Crystal record: AuAg2In (P-3m1)

The starting structure is that of Ag (P6_3/mmc), with 1/4 of the Ag replaced by In and 1/4 of the Ag replaced by Au in one ordered arrangement.

Structure relaxed by PBEsol in a DFT program. Relaxed separately: the machine-learned potential PET-OMat-S.

Computing times, on virtual CPUs of a shared Intel Xeon (Granite Rapids) server
Method | k-points | One run
PBEsol | 14×14×4 | 33 s on 1 CPU
r2SCAN | 14×14×4 | 37 s on 1 CPU
PET-OMat-S | n/a | under 1 s on 1 CPU
One run is the wall time to compute the 4-atom cell from scratch, at fixed geometry with those k-points, plus any analysis of its bands, orbitals and charges, which differs between methods.

PBEsol: This metal's shear constants change too much with the k-mesh or smearing to give. The plasma energy is the unscreened one, from the bands' slopes on the Fermi surface, which was sampled on a fine grid of its own, and not on the k-mesh. It is not the plasmon's energy, which is shifted by transitions between bands. Among metals that have been measured, Drude fits to optical data mostly come within 10% of such values for simple and noble metals. They are up to about 40% lower for transition metals and their compounds, and lower still for strongly correlated ones. The mean over directions is a root mean square. Spin-orbit coupling can matter with Au: in tests on metals with 5d elements, it lowered the plasma energy by 5% typically and 17% at most. The resistivity is only the part that phonons cause in a perfect, ordered crystal, by the Boltzmann equation with harmonic phonons and no thermal expansion. In tests, half of 39 compounds measured 1.2 to 2 times PBEsol's, in part from their defects. A third measured more, carbides often several times as much, and a few somewhat less. Spin-orbit coupling is left out, and can matter with Au: in tests with Ta, W, Re, Ir and Pt, leaving it out put the resistivity 4 to 36% low. The mean over directions is the inverse of the mean conductivity, and is near a polycrystal's value.

The crystal is trigonal (P-3m1). Its primitive cell in POSCAR format:
AuAg2In
1.0
2.9986 0 0
-1.4993 2.5969 0
0 0 9.3431
Ag In Au
2 1 1
Direct
0.3333 0.6667 0.2573
0.6667 0.3333 0.7427
0 0 0
0 0 0.5

At 0 K, PBEsol finds no imaginary vibration in a supercell of 72 atoms.

Method | Formation energy (eV/atom) | Volume per atom (Å³) | Resistivity from phonons at 300 K (mean over directions), in μΩ cm | Drude plasma energy (mean over directions), in eV
PBEsol | 0.008 | 18.19 | 5.97 | 8.09
PET-OMat-S | 0.005 | 19.55 | n/a | n/a

It has no band gap in PBEsol.